CrMnAs2 (Pmc21)

The starting structure is that of CrMnP2 (Pmc2_1), with P replaced by As.

How was it computed?
PBEsol: plane-wave DFT, gave the structure
SevenNet-l3i5: machine-learned potential, relaxed for itself

Computing times, on virtual CPUs of a shared Intel Xeon (Granite Rapids) server
Method | k-points | One run
PBEsol | 12×6×7 | 1.8 min on 8 CPUs
SevenNet-l3i5 | n/a | under 1 s on 1 CPU
One run is the wall time to compute the 8-atom cell from scratch, at fixed geometry with those k-points, plus any analysis of its bands, orbitals and charges, which differs between methods.

The density of states is a broadened average over interpolated bands, and can be 20% or more from the value at the Fermi level itself. The orbitals' densities at the program's own Fermi level add up to more than the PBEsol density of states. Two such values in three are over 10% too low, and some by half. The formation energy's elemental references include antiferromagnetic fcc Mn. The spins were started parallel, and another order may lie lower.

Where are the atoms?
Orthorhombic, Pmc21 (No. 26), with a = 3.249 Å, b = 6.080 Å, c = 5.576 Å
Cr 2b (1/2, 0.058, 0.996)
Mn 2a (0, 0.443, 0.004)
As 2b (1/2, 0.324, 0.304), 2a (0, 0.179, 0.696)

What does the calculation predict?
Property | PBEsol | SevenNet-l3i5
Formation energy (eV/atom) | −0.261 | −0.268
Spin moment per atom (μB) | 0.75 | n/a
Volume per atom (Å³) | 13.77 | 14.65
Bulk modulus (GPa) | n/a | 98
Density of states at E_F (states/eV per atom) | 0.54 | n/a

It has no band gap in PBEsol, and the states at the Fermi level are mainly Cr d and Mn d.

What is known of its stability?
At 0 K, SevenNet-l3i5 finds it unstable, with imaginary vibration in a supercell of 16 atoms (down to 51i cm⁻¹).